HfTaSe2Te2 (P-3m1)

HfTaSe2Te2 was built from HfZrSe2Te2 (P-3m1; itself made from HfSe2 by substitution) by replacing Zr by Ta.

How was it computed?
Our DFT code relaxed the cell in r2SCAN+rVV10, with our DFT code's soft PAW datasets, plane waves to 500 eV, Gaussian smearing of 0.1 eV. A copy was also relaxed with rVV10 (our DFT code) and SCAN+rVV10 (VASP).

Computing times, on virtual CPUs of a shared AMD EPYC server
Method | k-points | One run
r2SCAN+rVV10 (our DFT code) | 12×12×3 | 46 s on 1 CPU
r2SCAN+rVV10 (VASP) | 12×12×3 | not given
rVV10 (our DFT code) | 12×12×3 | 38 s on 1 CPU
r2SCAN+rVV10 (our DFT code, second run) | 12×12×3 | 33 s on 1 CPU
SCAN+rVV10 (VASP) | 12×12×3 | not given
HSE06 (our DFT code) | 11×11×3 | 38 s on 8 CPUs
One run is the wall time to compute the 6-atom cell from scratch, at fixed geometry with those k-points, plus any analysis of its bands, orbitals and charges, which differs between methods.

SCAN+rVV10 is the meta-GGA SCAN with nonlocal correlation for dispersion forces. The density of states is a broadened average over interpolated bands, and can be 20% or more from the value at the Fermi level itself.

Where are the atoms?
The crystal is trigonal (P-3m1). Its primitive cell in fractional coordinates:
a, b, c = 3.723, 3.723, 13.094 Å; α, β, γ = 90°, 90°, 120°
Se 0.6667 0.3333 0.3797
Se 0.3333 0.6667 0.6203
Ta 0 0 0
Te 0.3333 0.6667 0.1364
Te 0.6667 0.3333 0.8636
Hf 0 0 0.5

What does the calculation predict?
Formation energy (eV/atom): r2SCAN+rVV10 gives −0.967, rVV10 gives −0.758, SCAN+rVV10 gives −0.878
Volume per atom (Å³): r2SCAN+rVV10 gives 26.20, rVV10 gives 26.85, SCAN+rVV10 gives 25.93
Bulk modulus (GPa): rVV10 gives 36
Density of states at E_F (states/eV per atom): r2SCAN+rVV10 gives 0.44, rVV10 gives 0.49, SCAN+rVV10 gives 0.44
Shear modulus (GPa): rVV10 gives 23
Highest phonon at Γ (cm⁻¹): r2SCAN+rVV10 gives 232, rVV10 gives 217

It has no band gap in r2SCAN+rVV10. It has none in HSE06 either.

What is known of its stability?
At 0 K, r2SCAN+rVV10 finds no imaginary vibration at the zone centre.